Relaxed structures: SrV2MoO8

Biaxial strain was applied to SrV2MoO8 in the (010) plane. Positive strain is tensile. Indices refer to the conventional cell of the ordered crystal (C2/m). On the hexagonal axes of the simpler crystal in which V and Mo aren't told apart, (010) is of the type {11-20}. The atoms and the rest of the lattice relaxed, so that the only stress is the imposed one.

SrV2MoO8 (C2/m), -0.75% biaxial strain in the (010) plane, spin-polarized, relaxed in r2SCAN (VASP):
{"group": "C2/m", "cell": {"a": 9.533, "b": 5.583, "c": 6.708, "beta": 90.03}, "sites": [["Mo", "2c", 0, 0, 0.5], ["O", "4i", 0.1628, 0, 0.6797], ["O", "4i", 0.1668, 0.5, 0.9898], ["O", "8j", 0.0794, 0.2414, 0.3171], ["Sr", "2a", 0, 0, 0], ["V", "4i", 0.1645, 0.5, 0.236]]}

SrV2MoO8 (C2/m), -1.5% biaxial strain in the (010) plane, spin-polarized, relaxed in r2SCAN (VASP):
{"group": "C2/m", "cell": {"a": 9.461, "b": 5.632, "c": 6.657, "beta": 90.03}, "sites": [["Mo", "2c", 0, 0, 0.5], ["O", "4i", 0.1668, 0, 0.6707], ["O", "4i", 0.1694, 0.5, 0.987], ["O", "8j", 0.0773, 0.2409, 0.3128], ["Sr", "2a", 0, 0, 0], ["V", "4i", 0.1616, 0.5, 0.2348]]}

SrV2MoO8 (C2/m), -1.5% biaxial strain in the (010) plane, spin-polarized, relaxed in PBEsol (VASP):
{"group": "C2/m", "cell": {"a": 9.431, "b": 5.601, "c": 6.594, "beta": 90.04}, "sites": [["Mo", "2c", 0, 0, 0.5], ["O", "4i", 0.1642, 0, 0.6771], ["O", "4i", 0.167, 0.5, 0.9821], ["O", "8j", 0.0783, 0.2401, 0.3174], ["Sr", "2a", 0, 0, 0], ["V", "4i", 0.1623, 0.5, 0.2324]]}

SrV2MoO8 (C2/m), -2.25% biaxial strain in the (010) plane, spin-polarized, relaxed in r2SCAN (VASP):
{"group": "C2/m", "cell": {"a": 9.389, "b": 5.673, "c": 6.606, "beta": 90.03}, "sites": [["Mo", "2c", 0, 0, 0.5], ["O", "4i", 0.1686, 0, 0.6696], ["O", "4i", 0.1695, 0.5, 0.984], ["O", "8j", 0.076, 0.241, 0.3116], ["Sr", "2a", 0, 0, 0], ["V", "4i", 0.1593, 0.5, 0.2335]]}

SrV2MoO8 (C2/m), -2.25% biaxial strain in the (010) plane, spin-polarized, relaxed in PBEsol (VASP):
{"group": "C2/m", "cell": {"a": 9.359, "b": 5.643, "c": 6.544, "beta": 90.04}, "sites": [["Mo", "2c", 0, 0, 0.5], ["O", "4i", 0.1665, 0, 0.6748], ["O", "4i", 0.1673, 0.5, 0.979], ["O", "8j", 0.0771, 0.2397, 0.3157], ["Sr", "2a", 0, 0, 0], ["V", "4i", 0.1599, 0.5, 0.2311]]}

SrV2MoO8 (C2/m), -2.25% biaxial strain in the (010) plane, other dimensions held, spin-polarized, relaxed in r2SCAN (VASP):
{"group": "C2/m", "cell": {"a": 9.389, "b": 5.543, "c": 6.606, "beta": 90.03}, "sites": [["Mo", "2c", 0, 0, 0.5], ["O", "4i", 0.1636, 0, 0.6817], ["O", "4i", 0.1667, 0.5, 0.9783], ["O", "8j", 0.079, 0.2412, 0.3142], ["Sr", "2a", 0, 0, 0], ["V", "4i", 0.1633, 0.5, 0.2286]]}

SrV2MoO8 (C2/m), -2.25% biaxial strain in the (010) plane, other dimensions held, spin-polarized, relaxed in PBEsol (VASP) (doubtful):
{"group": "C2/m", "cell": {"a": 9.359, "b": 5.524, "c": 6.544, "beta": 90.04}, "sites": [["Mo", "2c", 0, 0, 0.5], ["O", "4i", 0.1638, 0, 0.6786], ["O", "4i", 0.1666, 0.5, 0.9726], ["O", "8j", 0.079, 0.2412, 0.3187], ["Sr", "2a", 0, 0, 0], ["V", "4i", 0.1633, 0.5, 0.2255]]}
